Computed properties of Pb4MgSe3Te2 (R-3m)

This crystal was modelled from Pb4SnSe3Te2 (R-3m; itself made from Pb4SnSe5 by substitution) by replacing Sn by Mg.

Method
The geometry is from HSE06 (our DFT code, 420 eV cutoff) under symmetry constraints. Values from r2SCAN (our DFT code) and the machine-learned potential PET-OMat-S follow a separate relaxation.

Computing times, on virtual CPUs of a shared AMD EPYC server
Method | k-points | One run
HSE06 (our DFT code) | 6×6×6 | 48 s on 12 CPUs
r2SCAN (our DFT code) | 6×6×6 | 75 s on 1 CPU
mBEEF (VASP) | 6×6×6 | not given
r2SCAN+rVV10 (our DFT code) | 6×6×6 | 52 s on 1 CPU
PBE0 (our DFT code) | 4×4×4 | 51 s on 4 CPUs
PET-OMat-S | n/a | under 1 s on 1 CPU
One run is the wall time to compute the 10-atom cell from scratch, at fixed geometry with those k-points, plus any analysis of its bands, orbitals and charges, which differs between methods. Semilocal runs correct the energies, forces and stresses of PBE0 (our DFT code) for a coarse k-mesh, and a single run's time leaves them out.

Spin-orbit coupling is left out of the properties listed below, though the crystal holds Pb and Te.

Structure
data_Pb4MgSe3Te2
_symmetry_space_group_name_H-M 'R-3m'
_symmetry_Int_Tables_number 166
_cell_length_a 4.356
_cell_length_b 4.356
_cell_length_c 53.934
_cell_angle_alpha 90
_cell_angle_beta 90
_cell_angle_gamma 120
loop_
_atom_site_label
_atom_site_fract_x
_atom_site_fract_y
_atom_site_fract_z
Se1 0 0 0.3073
Se2 0 0 0.5
Mg1 0 0 0
Te1 0 0 0.0968
Pb1 0 0 0.3931
Pb2 0 0 0.1995

Mg has 6 Se at 2.88 Å.

Properties
Band gap (eV): HSE06 gives 0.81, r2SCAN gives 0.71
Formation energy (eV/atom): HSE06 gives −0.656, r2SCAN gives −0.712, PET-OMat-S gives −0.594
Volume per atom (Å³): HSE06 gives 29.54, r2SCAN gives 29.72, PET-OMat-S gives 30.20
Bulk modulus (GPa): PET-OMat-S gives 44
Harmonic-mean electron mass (m_e): HSE06 gives 0.214, r2SCAN gives 0.229
Harmonic-mean hole mass (m_e): HSE06 gives 0.16, r2SCAN gives 0.17

In HSE06 the gap is indirect. PBE0 typically makes a semiconductor's gap 0.5 eV too wide. The hybrid PBE0 in our DFT code disagrees on the band gap, giving 1.37 eV. PBEsol in our DFT code disagrees on the band gap, giving 0.29 eV.

Stability
At 0 K, PET-OMat-S finds no imaginary vibration in a supercell of 40 atoms.